Relaxed structures: TiB2

In TiB2, every Ti atom was replaced by Sc, Zr or Hf. Each began in the structure of TiB2, and the atoms and the lattice relaxed within its symmetry.

ScB2 (P6/mmm), relaxed in PW91 (GPAW):
{"group": "P6/mmm", "cell": {"a": 3.139, "c": 3.521}, "sites": [["B", "2d", "1/3", "2/3", 0.5], ["Sc", "1a", 0, 0, 0]]}

ZrB2 (P6/mmm), relaxed in PW91 (GPAW):
{"group": "P6/mmm", "cell": {"a": 3.167, "c": 3.541}, "sites": [["B", "2d", "1/3", "2/3", 0.5], ["Zr", "1a", 0, 0, 0]]}
